Relaxed structures: Si2CGe

In Si2CGe, every Si atom was replaced by Sn or Pb. Each began in the structure of Si2CGe, and the atoms and the lattice relaxed within its symmetry.

Si2CGe (P-4m2), relaxed in LAK (VASP):
{"group": "P-4m2", "cell": {"a": 3.513, "c": 10.069}, "sites": [["C", "2g", 0, 0.5, 0.9033], ["Ge", "2g", 0, 0.5, 0.3508], ["Si", "1b", 0.5, 0.5, 0], ["Si", "1c", 0.5, 0.5, 0.5], ["Si", "2e", 0, 0, 0.1994]]}

Si2CGe (P-4m2), relaxed in optB88-vdW (CP2K):
{"group": "P-4m2", "cell": {"a": 3.516, "c": 10.031}, "sites": [["C", "2g", 0, 0.5, 0.9037], ["Ge", "2g", 0, 0.5, 0.3506], ["Si", "1b", 0.5, 0.5, 0], ["Si", "1c", 0.5, 0.5, 0.5], ["Si", "2e", 0, 0, 0.1992]]}

Sn2CGe (P-4m2), relaxed in PBEsol (GPAW):
{"group": "P-4m2", "cell": {"a": 3.933, "c": 11.118}, "sites": [["C", "2g", 0, 0.5, 0.9006], ["Ge", "2g", 0, 0.5, 0.3528], ["Sn", "1b", 0.5, 0.5, 0], ["Sn", "1c", 0.5, 0.5, 0.5], ["Sn", "2e", 0, 0, 0.204]]}

Sn2CGe (P-4m2), relaxed in LAK (VASP):
{"group": "P-4m2", "cell": {"a": 4.008, "c": 11.368}, "sites": [["C", "2g", 0, 0.5, 0.9], ["Ge", "2g", 0, 0.5, 0.3535], ["Sn", "1b", 0.5, 0.5, 0], ["Sn", "1c", 0.5, 0.5, 0.5], ["Sn", "2e", 0, 0, 0.2062]]}

Sn2CGe (P-4m2), relaxed in optB88-vdW (CP2K):
{"group": "P-4m2", "cell": {"a": 4.017, "c": 11.391}, "sites": [["C", "2g", 0, 0.5, 0.8988], ["Ge", "2g", 0, 0.5, 0.3543], ["Sn", "1b", 0.5, 0.5, 0], ["Sn", "1c", 0.5, 0.5, 0.5], ["Sn", "2e", 0, 0, 0.2078]]}

Pb2CGe (P-4m2), relaxed in PBEsol (GPAW):
{"group": "P-4m2", "cell": {"a": 4.044, "c": 11.926}, "sites": [["C", "2g", 0, 0.5, 0.8977], ["Ge", "2g", 0, 0.5, 0.3548], ["Pb", "1b", 0.5, 0.5, 0], ["Pb", "1c", 0.5, 0.5, 0.5], ["Pb", "2e", 0, 0, 0.2048]]}

Pb2CGe (P-4m2), relaxed in LAK (VASP):
{"group": "P-4m2", "cell": {"a": 4.183, "c": 12.288}, "sites": [["C", "2g", 0, 0.5, 0.897], ["Ge", "2g", 0, 0.5, 0.3558], ["Pb", "1b", 0.5, 0.5, 0], ["Pb", "1c", 0.5, 0.5, 0.5], ["Pb", "2e", 0, 0, 0.2064]]}

Pb2CGe (P-4m2), relaxed in optB88-vdW (CP2K):
{"group": "P-4m2", "cell": {"a": 4.17, "c": 12.281}, "sites": [["C", "2g", 0, 0.5, 0.8967], ["Ge", "2g", 0, 0.5, 0.356], ["Pb", "1b", 0.5, 0.5, 0], ["Pb", "1c", 0.5, 0.5, 0.5], ["Pb", "2e", 0, 0, 0.207]]}
